Relaxed structures: ZrPt2Se4Te2

In ZrPt2Se4Te2, one Zr atom in 4 was replaced by Sc or Ta. All runs used one cell of 36 atoms, in which the atoms and the lattice relaxed.

ZrPt2Se4Te2 (P3m1), relaxed in r2SCAN+D3(BJ) (our DFT code):
{"group": "P3m1", "cell": {"a": 3.819, "c": 16.973}, "sites": [["Pt", "1a", 0, 0, 0.3515], ["Pt", "1a", 0, 0, 0.6437], ["Se", "1b", "1/3", "2/3", 0.2776], ["Se", "1b", "1/3", "2/3", 0.5677], ["Se", "1b", "1/3", "2/3", 0.9053], ["Se", "1c", "2/3", "1/3", 0.4247], ["Te", "1c", "2/3", "1/3", 0.1057], ["Te", "1c", "2/3", "1/3", 0.7282], ["Zr", "1a", 0, 0, 0.9955]]}

ZrPt2Se4Te2 (P3m1), relaxed in rVV10 (our DFT code):
{"group": "P3m1", "cell": {"a": 3.893, "c": 17.073}, "sites": [["Pt", "1a", 0, 0, 0.35], ["Pt", "1a", 0, 0, 0.645], ["Se", "1b", "1/3", "2/3", 0.2747], ["Se", "1b", "1/3", "2/3", 0.5674], ["Se", "1b", "1/3", "2/3", 0.9051], ["Se", "1c", "2/3", "1/3", 0.4248], ["Te", "1c", "2/3", "1/3", 0.1065], ["Te", "1c", "2/3", "1/3", 0.7309], ["Zr", "1a", 0, 0, 0.9956]]}

ZrPt2Se4Te2 (P3m1), relaxed in vdW-DF2 (VASP):
{"group": "P3m1", "cell": {"a": 3.977, "c": 18.277}, "sites": [["Pt", "1a", 0, 0, 0.3529], ["Pt", "1a", 0, 0, 0.651], ["Se", "1b", "1/3", "2/3", 0.0886], ["Se", "1b", "1/3", "2/3", 0.4278], ["Se", "1b", "1/3", "2/3", 0.7232], ["Se", "1c", "2/3", "1/3", 0.5791], ["Te", "1c", "2/3", "1/3", 0.2715], ["Te", "1c", "2/3", "1/3", 0.901], ["Zr", "1a", 0, 0, 0.005]]}

ZrPt2Se4Te2 (P3m1), relaxed in r2SCAN+D3(BJ)-ATM (our DFT code):
{"group": "P3m1", "cell": {"a": 3.823, "c": 17.168}, "sites": [["Pt", "1a", 0, 0, 0.3561], ["Pt", "1a", 0, 0, 0.6484], ["Se", "1b", "1/3", "2/3", 0.0938], ["Se", "1b", "1/3", "2/3", 0.4314], ["Se", "1b", "1/3", "2/3", 0.7215], ["Se", "1c", "2/3", "1/3", 0.576], ["Te", "1c", "2/3", "1/3", 0.2726], ["Te", "1c", "2/3", "1/3", 0.8956], ["Zr", "1a", 0, 0, 0.0046]]}

ZrPt2Se4Te2 (P3m1), relaxed in HSE06+D3(BJ) (our DFT code):
{"group": "P3m1", "cell": {"a": 3.774, "c": 15.975}, "sites": [["Pt", "1a", 0, 0, 0.3567], ["Pt", "1a", 0, 0, 0.6493], ["Se", "1b", "1/3", "2/3", 0.1002], ["Se", "1b", "1/3", "2/3", 0.4361], ["Se", "1b", "1/3", "2/3", 0.7268], ["Se", "1c", "2/3", "1/3", 0.5724], ["Te", "1c", "2/3", "1/3", 0.2675], ["Te", "1c", "2/3", "1/3", 0.8875], ["Zr", "1a", 0, 0, 0.0035]]}

Sc substituting for Zr in ZrPt2Se4Te2 (P3m1), 1 in 4, relaxed in r2SCAN+D3(BJ) (our DFT code):
{"group": "P3m1", "cell": {"a": 7.656, "c": 16.771}, "sites": [["Pt", "1a", 0, 0, 0.3556], ["Pt", "1a", 0, 0, 0.6494], ["Pt", "3d", 0, 0.5, 0.3557], ["Pt", "3d", 0.5, 0, 0.6493], ["Sc", "1a", 0, 0, 0.0057], ["Se", "1b", "1/3", "2/3", 0.5755], ["Se", "1c", "2/3", "1/3", 0.0948], ["Se", "1c", "2/3", "1/3", 0.4324], ["Se", "1c", "2/3", "1/3", 0.724], ["Se", "3d", 0.1666, 0.3333, 0.4322], ["Se", "3d", 0.1667, 0.3335, 0.7238], ["Se", "3d", 0.1676, 0.3352, 0.0941], ["Se", "3d", 0.3333, 0.1667, 0.5757], ["Te", "1b", "1/3", "2/3", 0.2704], ["Te", "1b", "1/3", "2/3", 0.8926], ["Te", "3d", 0.3324, 0.1662, 0.894], ["Te", "3d", 0.3335, 0.1667, 0.2705], ["Zr", "3d", 0.0003, 0.5001, 0.0045]]}

Sc substituting for Zr in ZrPt2Se4Te2 (P3m1), 1 in 4, relaxed in rVV10 (our DFT code):
{"group": "P3m1", "cell": {"a": 7.809, "c": 16.871}, "sites": [["Pt", "1a", 0, 0, 0.3539], ["Pt", "1a", 0, 0, 0.6513], ["Pt", "3d", 0, 0.5, 0.354], ["Pt", "3d", 0.5, 0, 0.6512], ["Sc", "1a", 0, 0, 0.0056], ["Se", "1b", "1/3", "2/3", 0.5757], ["Se", "1c", "2/3", "1/3", 0.0948], ["Se", "1c", "2/3", "1/3", 0.4323], ["Se", "1c", "2/3", "1/3", 0.7273], ["Se", "3d", 0.1666, 0.3333, 0.4321], ["Se", "3d", 0.1667, 0.3334, 0.7269], ["Se", "3d", 0.1675, 0.3351, 0.094], ["Se", "3d", 0.3334, 0.1667, 0.5759], ["Te", "1b", "1/3", "2/3", 0.2674], ["Te", "1b", "1/3", "2/3", 0.8921], ["Te", "3d", 0.3324, 0.1662, 0.8938], ["Te", "3d", 0.3334, 0.1667, 0.2675], ["Zr", "3d", 0.0002, 0.5001, 0.0045]]}

Sc substituting for Zr in ZrPt2Se4Te2 (P3m1), 1 in 4, relaxed in vdW-DF2 (VASP):
{"group": "P3m1", "cell": {"a": 7.962, "c": 18.065}, "sites": [["Pt", "1a", 0, 0, 0.3526], ["Pt", "1a", 0, 0, 0.6512], ["Pt", "3d", 0.0001, 0.5, 0.3526], ["Pt", "3d", 0.5, 0, 0.6512], ["Sc", "1a", 0, 0, 0.006], ["Se", "1b", "1/3", "2/3", 0.5786], ["Se", "1c", "2/3", "1/3", 0.0895], ["Se", "1c", "2/3", "1/3", 0.4281], ["Se", "1c", "2/3", "1/3", 0.7243], ["Se", "3d", 0.1667, 0.3333, 0.428], ["Se", "3d", 0.1667, 0.3334, 0.7241], ["Se", "3d", 0.1674, 0.3348, 0.0886], ["Se", "3d", 0.3334, 0.1667, 0.5787], ["Te", "1b", "1/3", "2/3", 0.2702], ["Te", "1b", "1/3", "2/3", 0.8995], ["Te", "3d", 0.3333, 0.1667, 0.9007], ["Te", "3d", 0.3334, 0.1667, 0.2702], ["Zr", "3d", 0.0006, 0.5003, 0.0058]]}

Sc substituting for Zr in ZrPt2Se4Te2 (P3m1), 1 in 4, relaxed in r2SCAN+D3(BJ)-ATM (our DFT code):
{"group": "P3m1", "cell": {"a": 7.659, "c": 16.981}, "sites": [["Pt", "1a", 0, 0, 0.3556], ["Pt", "1a", 0, 0, 0.6489], ["Pt", "3d", 0, 0.5, 0.3557], ["Pt", "3d", 0.5, 0, 0.6488], ["Sc", "1a", 0, 0, 0.0061], ["Se", "1b", "1/3", "2/3", 0.5758], ["Se", "1c", "2/3", "1/3", 0.0942], ["Se", "1c", "2/3", "1/3", 0.4315], ["Se", "1c", "2/3", "1/3", 0.7227], ["Se", "3d", 0.1666, 0.3333, 0.4314], ["Se", "3d", 0.1667, 0.3335, 0.7225], ["Se", "3d", 0.1676, 0.3351, 0.0935], ["Se", "3d", 0.3333, 0.1667, 0.5759], ["Te", "1b", "1/3", "2/3", 0.2714], ["Te", "1b", "1/3", "2/3", 0.8943], ["Te", "3d", 0.3326, 0.1663, 0.8956], ["Te", "3d", 0.3335, 0.1667, 0.2714], ["Zr", "3d", 0.0003, 0.5002, 0.0051]]}

Sc substituting for Zr in ZrPt2Se4Te2 (P3m1), 1 in 4, relaxed in HSE06+D3(BJ) (our DFT code):
{"group": "P3m1", "cell": {"a": 7.568, "c": 15.89}, "sites": [["Pt", "1a", 0, 0, 0.356], ["Pt", "1a", 0, 0, 0.6499], ["Pt", "3d", 0, 0.5, 0.3562], ["Pt", "3d", 0.5, 0, 0.6498], ["Sc", "1a", 0, 0, 0.0054], ["Se", "1b", "1/3", "2/3", 0.5727], ["Se", "1c", "2/3", "1/3", 0.0996], ["Se", "1c", "2/3", "1/3", 0.4359], ["Se", "1c", "2/3", "1/3", 0.7277], ["Se", "3d", 0.1666, 0.3332, 0.4356], ["Se", "3d", 0.1667, 0.3335, 0.7273], ["Se", "3d", 0.1678, 0.3355, 0.099], ["Se", "3d", 0.3333, 0.1667, 0.5728], ["Te", "1b", "1/3", "2/3", 0.2669], ["Te", "1b", "1/3", "2/3", 0.8867], ["Te", "3d", 0.3321, 0.1661, 0.8886], ["Te", "3d", 0.3335, 0.1667, 0.2669], ["Zr", "3d", 0.0001, 0.5, 0.0036]]}

Ta substituting for Zr in ZrPt2Se4Te2 (P3m1), 1 in 4, relaxed in r2SCAN+D3(BJ) (our DFT code):
{"group": "P3m1", "cell": {"a": 7.597, "c": 17.082}, "sites": [["Pt", "1a", 0, 0, 0.3559], ["Pt", "1a", 0, 0, 0.6491], ["Pt", "3d", 0.0002, 0.5001, 0.3555], ["Pt", "3d", 0.5, 0.0001, 0.6493], ["Se", "1b", "1/3", "2/3", 0.576], ["Se", "1c", "2/3", "1/3", 0.0958], ["Se", "1c", "2/3", "1/3", 0.4316], ["Se", "1c", "2/3", "1/3", 0.7233], ["Se", "3d", 0.1598, 0.3196, 0.0925], ["Se", "3d", 0.1665, 0.333, 0.7233], ["Se", "3d", 0.1668, 0.3336, 0.4319], ["Se", "3d", 0.3334, 0.1667, 0.5758], ["Ta", "1a", 0, 0, 0.0001], ["Te", "1b", "1/3", "2/3", 0.2707], ["Te", "1b", "1/3", "2/3", 0.8953], ["Te", "3d", 0.3286, 0.1643, 0.8959], ["Te", "3d", 0.3327, 0.1663, 0.271], ["Zr", "3d", 0.0006, 0.5003, 0.0055]]}

Ta substituting for Zr in ZrPt2Se4Te2 (P3m1), 1 in 4, relaxed in rVV10 (our DFT code):
{"group": "P3m1", "cell": {"a": 7.749, "c": 17.106}, "sites": [["Pt", "1a", 0, 0, 0.3548], ["Pt", "1a", 0, 0, 0.6506], ["Pt", "3d", 0.0002, 0.5001, 0.3543], ["Pt", "3d", 0.5001, 0.0001, 0.6509], ["Se", "1b", "1/3", "2/3", 0.5757], ["Se", "1c", "2/3", "1/3", 0.0962], ["Se", "1c", "2/3", "1/3", 0.4321], ["Se", "1c", "2/3", "1/3", 0.7265], ["Se", "3d", 0.1601, 0.3203, 0.0932], ["Se", "3d", 0.1665, 0.3329, 0.7265], ["Se", "3d", 0.1668, 0.3336, 0.4325], ["Se", "3d", 0.3334, 0.1667, 0.5754], ["Ta", "1a", 0, 0, 0.9999], ["Te", "1b", "1/3", "2/3", 0.2676], ["Te", "1b", "1/3", "2/3", 0.8941], ["Te", "3d", 0.3289, 0.1644, 0.8946], ["Te", "3d", 0.3326, 0.1663, 0.2681], ["Zr", "3d", 0.0009, 0.5004, 0.0054]]}

Ta substituting for Zr in ZrPt2Se4Te2 (P3m1), 1 in 4, relaxed in vdW-DF2 (VASP):
{"group": "P3m1", "cell": {"a": 7.909, "c": 18.391}, "sites": [["Pt", "1a", 0, 0, 0.3523], ["Pt", "1a", 0, 0, 0.6516], ["Pt", "3d", 0.0001, 0.5, 0.3521], ["Pt", "3d", 0.5, 0, 0.6517], ["Se", "1b", "1/3", "2/3", 0.5797], ["Se", "1c", "2/3", "1/3", 0.09], ["Se", "1c", "2/3", "1/3", 0.4269], ["Se", "1c", "2/3", "1/3", 0.724], ["Se", "3d", 0.1602, 0.3204, 0.0872], ["Se", "3d", 0.1665, 0.3331, 0.724], ["Se", "3d", 0.1668, 0.3335, 0.4272], ["Se", "3d", 0.3334, 0.1667, 0.5796], ["Ta", "1a", 0, 0, 0.9988], ["Te", "1b", "1/3", "2/3", 0.2703], ["Te", "1b", "1/3", "2/3", 0.9023], ["Te", "3d", 0.3297, 0.1649, 0.9022], ["Te", "3d", 0.3329, 0.1664, 0.2706], ["Zr", "3d", 0.0017, 0.5009, 0.0067]]}

Ta substituting for Zr in ZrPt2Se4Te2 (P3m1), 1 in 4, relaxed in r2SCAN+D3(BJ)-ATM (our DFT code):
{"group": "P3m1", "cell": {"a": 7.602, "c": 17.305}, "sites": [["Pt", "1a", 0, 0, 0.3554], ["Pt", "1a", 0, 0, 0.6492], ["Pt", "3d", 0.0001, 0.5001, 0.355], ["Pt", "3d", 0.5, 0.0001, 0.6494], ["Se", "1b", "1/3", "2/3", 0.5769], ["Se", "1c", "2/3", "1/3", 0.0949], ["Se", "1c", "2/3", "1/3", 0.4303], ["Se", "1c", "2/3", "1/3", 0.7225], ["Se", "3d", 0.1598, 0.3196, 0.0917], ["Se", "3d", 0.1665, 0.333, 0.7224], ["Se", "3d", 0.1668, 0.3336, 0.4306], ["Se", "3d", 0.3334, 0.1667, 0.5767], ["Ta", "1a", 0, 0, 0.0006], ["Te", "1b", "1/3", "2/3", 0.2713], ["Te", "1b", "1/3", "2/3", 0.8969], ["Te", "3d", 0.3285, 0.1643, 0.8975], ["Te", "3d", 0.3327, 0.1664, 0.2716], ["Zr", "3d", 0.0006, 0.5003, 0.0058]]}

Ta substituting for Zr in ZrPt2Se4Te2 (P3m1), 1 in 4, relaxed in HSE06+D3(BJ) (our DFT code):
{"group": "P3m1", "cell": {"a": 7.507, "c": 16.034}, "sites": [["Pt", "1a", 0, 0, 0.3567], ["Pt", "1a", 0, 0, 0.6497], ["Pt", "3d", 0.0004, 0.5002, 0.3559], ["Pt", "3d", 0.5001, 0.0002, 0.6501], ["Se", "1b", "1/3", "2/3", 0.5729], ["Se", "1c", "2/3", "1/3", 0.1016], ["Se", "1c", "2/3", "1/3", 0.4355], ["Se", "1c", "2/3", "1/3", 0.7279], ["Se", "3d", 0.1601, 0.3202, 0.0983], ["Se", "3d", 0.1664, 0.3328, 0.7277], ["Se", "3d", 0.1669, 0.3338, 0.4361], ["Se", "3d", 0.3335, 0.1668, 0.5725], ["Ta", "1a", 0, 0, 0.9997], ["Te", "1b", "1/3", "2/3", 0.2658], ["Te", "1b", "1/3", "2/3", 0.8882], ["Te", "3d", 0.329, 0.1645, 0.8889], ["Te", "3d", 0.3324, 0.1662, 0.2666], ["Zr", "3d", 0.0007, 0.5003, 0.0046]]}
